HfIn2 (I41/amd)

The starting structure is a calculated one from the Alexandria database (agm002154723).

Method
We optimised the atoms and lattice with plane-wave r2SCAN in our DFT code, keeping the symmetry. We then ran the hybrid HSE06 (our DFT code) on the result. For comparison we relaxed it with PBEsol (our DFT code) and the machine-learned potential SevenNet-l3i5.

Computing times, on virtual CPUs of a shared AMD EPYC server
Method | k-points | One run
r2SCAN (our DFT code) | 8×8×8 | 1.7 min on 2 CPUs
r2SCAN (VASP) | 8×8×8 | not given
PBEsol (our DFT code) | 8×8×8 | 1.9 min on 1 CPU
MS-B86bl (VASP) | 8×8×8 | not given
r2SCAN+SOC (our DFT code) | 8×8×8 | 3 min on 8 CPUs
HSE06 (our DFT code) | 8×8×8 | 2.1 min on 16 CPUs
SevenNet-l3i5 | n/a | under 1 s on 1 CPU
One run is the wall time to compute the 12-atom cell from scratch, at fixed geometry with those k-points, plus any analysis of its bands, orbitals and charges, which differs between methods.

HSE06 tends to make a metal's bands too wide and its moments too large, so a GGA is often nearer to measurement. The density of states is a broadened average over interpolated bands, and can be 20% or more from the value at the Fermi level itself.

Properties
Property | r2SCAN | HSE06 | PBEsol | SevenNet-l3i5
Formation energy (eV/atom) | −0.223 | n/a | −0.197 | −0.123
Volume per atom (Å³) | 21.73 | n/a | 21.24 | 22.19
Bulk modulus (GPa) | n/a | n/a | 95 | 85
Density of states within 0.4 eV of E_F (states/eV per atom) | 0.36 | 0.31 | 0.38 | n/a
Shear modulus (GPa) | n/a | n/a | 48 | 19
Debye temperature from elasticity (K) | n/a | n/a | 254 | 164
Highest phonon at Γ (cm⁻¹) | n/a | n/a | 171 | 130

It has no band gap in r2SCAN, and the states at the Fermi level are mainly Hf d and In p. It has none in HSE06 either.

Stability
At 0 K, PBEsol finds no imaginary vibration at the zone centre.

Structure
The crystal is tetragonal (I41/amd). Its primitive cell in extended XYZ format, in Å:
12
Lattice="0 -4.3894 0 -4.3894 0 0 2.1947 -2.1947 -13.5339" pbc="T T T"
In 0 -4.389 -6.784
In 0 -2.195 -13.517
In 0 -2.195 -0.017
In -2.195 -2.195 -6.75
In -2.195 -2.195 -2.373
In 0 -2.195 -4.394
In 0 -2.195 -9.14
In 0 -4.389 -11.161
Hf 0 -4.389 -2.117
Hf -2.195 -4.389 -4.65
Hf -2.195 -4.389 -8.884
Hf -2.195 -2.195 -11.417